Relaxed structures: HfO2

Biaxial strain was applied to HfO2 in the (001) plane. Positive strain is tensile. The atoms and the rest of the lattice relaxed, so that the only stress is the imposed one.

HfO2 (Pca21), -1.5% biaxial strain in the (001) plane, relaxed in PBEsol (GPAW):
{"group": "Pca2_1", "cell": {"a": 5.152, "b": 4.95, "c": 5.099}, "sites": [["Hf", "4a", 0.0342, 0.2694, 0.2427], ["O", "4a", 0.1297, 0.0752, 0.8785], ["O", "4a", 0.2392, 0.5445, 0.4918]]}

HfO2 (Pca21), -0.75% biaxial strain in the (001) plane, relaxed in PBEsol (GPAW):
{"group": "Pca2_1", "cell": {"a": 5.191, "b": 4.988, "c": 5.072}, "sites": [["Hf", "4a", 0.0339, 0.2687, 0.2425], ["O", "4a", 0.1308, 0.0739, 0.879], ["O", "4a", 0.2377, 0.5428, 0.4915]]}

HfO2 (Pca21), +0.75% biaxial strain in the (001) plane, relaxed in PBEsol (GPAW):
{"group": "Pca2_1", "cell": {"a": 5.27, "b": 5.063, "c": 5.021}, "sites": [["Hf", "4a", 0.0334, 0.2675, 0.2419], ["O", "4a", 0.1325, 0.0716, 0.8798], ["O", "4a", 0.2341, 0.5392, 0.4913]]}

HfO2 (Pca21), +1.5% biaxial strain in the (001) plane, relaxed in PBEsol (GPAW) (doubtful):
{"group": "Pca2_1", "cell": {"a": 5.309, "b": 5.101, "c": 4.997}, "sites": [["Hf", "4a", 0.0332, 0.2668, 0.2415], ["O", "4a", 0.1332, 0.0703, 0.8803], ["O", "4a", 0.2316, 0.5372, 0.4912]]}

HfO2 (Pca21), +1.5% biaxial strain in the (001) plane, other dimensions held, relaxed in PBEsol (GPAW):
{"group": "Pca2_1", "cell": {"a": 5.309, "b": 5.101, "c": 5.046}, "sites": [["Hf", "4a", 0.0333, 0.2665, 0.24], ["O", "4a", 0.1349, 0.068, 0.8829], ["O", "4a", 0.2301, 0.536, 0.4901]]}
